Relaxed structures: Na2TaNbO6

In Na2TaNbO6, every Ta atom was replaced by Sb or Bi. Each began in the structure of Na2TaNbO6, and the atoms and the lattice relaxed within its symmetry.

Na2TaNbO6 (R3), relaxed in PBEsol (VASP):
{"group": "R3", "cell": {"a": 5.492, "c": 13.653}, "sites": [["Na", "3a", 0, 0, 0.2595], ["Na", "3a", 0, 0, 0.759], ["Nb", "3a", 0, 0, 0.5021], ["O", "9b", 0.1045, 0.337, 0.0757], ["O", "9b", 0.1052, 0.7689, 0.5756], ["Ta", "3a", 0, 0, 0.0018]]}

Na2TaNbO6 (R3), relaxed in r2SCAN+rVV10 (VASP):
{"group": "R3", "cell": {"a": 5.479, "c": 13.729}, "sites": [["Na", "3a", 0, 0, 0.2657], ["Na", "3a", 0, 0, 0.7652], ["Nb", "3a", 0, 0, 0.5026], ["O", "9b", 0.0935, 0.3366, 0.0731], ["O", "9b", 0.0958, 0.7559, 0.5738], ["Ta", "3a", 0, 0, 0.0023]]}

Na2TaNbO6 (R3), relaxed in vdW-DF-C09 (SIESTA):
{"group": "R3", "cell": {"a": 5.499, "c": 13.63}, "sites": [["Na", "3a", 0, 0, 0.2415], ["Na", "3a", 0, 0, 0.7412], ["Nb", "3a", 0, 0, 0.4976], ["O", "9b", 0.0036, 0.4348, 0.2577], ["O", "9b", 0.0041, 0.5683, 0.7576], ["Ta", "3a", 0, 0, 0.9976]]}

Na2SbNbO6 (R-3), relaxed in PBEsol (VASP):
{"group": "R-3", "cell": {"a": 5.48, "c": 13.527}, "sites": [["Na", "6c", 0, 0, 0.2499], ["Nb", "3b", 0, 0, 0.5], ["O", "18f", 0.0007, 0.4328, 0.2497], ["Sb", "3a", 0, 0, 0]]}

Na2SbNbO6 (R-3), relaxed in r2SCAN+rVV10 (VASP):
{"group": "R-3", "cell": {"a": 5.474, "c": 13.506}, "sites": [["Na", "6c", 0, 0, 0.2516], ["Nb", "3a", 0, 0, 0], ["O", "18f", 0.0028, 0.4268, 0.2497], ["Sb", "3b", 0, 0, 0.5]]}

Na2SbNbO6 (R-3), relaxed in vdW-DF-C09 (SIESTA):
{"group": "R-3", "cell": {"a": 5.522, "c": 13.558}, "sites": [["Na", "6c", 0, 0, 0.2489], ["Nb", "3a", 0, 0, 0], ["O", "18f", 0.0031, 0.5778, 0.7493], ["Sb", "3b", 0, 0, 0.5]]}

Na2BiNbO6 (R3), relaxed in vdW-DF-C09 (SIESTA):
{"group": "R3", "cell": {"a": 5.627, "c": 13.982}, "sites": [["Bi", "3a", 0, 0, 0.9994], ["Na", "3a", 0, 0, 0.2339], ["Na", "3a", 0, 0, 0.7318], ["Nb", "3a", 0, 0, 0.5], ["O", "9b", 0.0262, 0.4158, 0.257], ["O", "9b", 0.078, 0.7386, 0.0958]]}

Na2BiNbO6 (R3), held on the lattice of Na2TaNbO6, relaxed in PBEsol (VASP):
{"group": "R3", "cell": {"a": 5.492, "c": 13.653}, "sites": [["Bi", "3a", 0, 0, 0.0016], ["Na", "3a", 0, 0, 0.2412], ["Na", "3a", 0, 0, 0.7388], ["Nb", "3a", 0, 0, 0.5016], ["O", "9b", 0.0165, 0.4155, 0.2546], ["O", "9b", 0.079, 0.7404, 0.0922]]}

Na2BiNbO6 (R3), held on the lattice of Na2TaNbO6, relaxed in r2SCAN+rVV10 (VASP):
{"group": "R3", "cell": {"a": 5.48, "c": 13.726}, "sites": [["Bi", "3a", 0, 0, 0.9992], ["Na", "3a", 0, 0, 0.2671], ["Na", "3a", 0, 0, 0.7664], ["Nb", "3a", 0, 0, 0.4994], ["O", "9b", 0.0695, 0.7356, 0.5724], ["O", "9b", 0.0747, 0.3522, 0.0757]]}

Na2BiNbO6 (R3), held on the lattice of Na2TaNbO6, relaxed in vdW-DF-C09 (SIESTA):
{"group": "R3", "cell": {"a": 5.499, "c": 13.63}, "sites": [["Bi", "3a", 0, 0, 0.9984], ["Na", "3a", 0, 0, 0.2315], ["Na", "3a", 0, 0, 0.7309], ["Nb", "3a", 0, 0, 0.4991], ["O", "9b", 0.0287, 0.4075, 0.2584], ["O", "9b", 0.0662, 0.731, 0.0961]]}
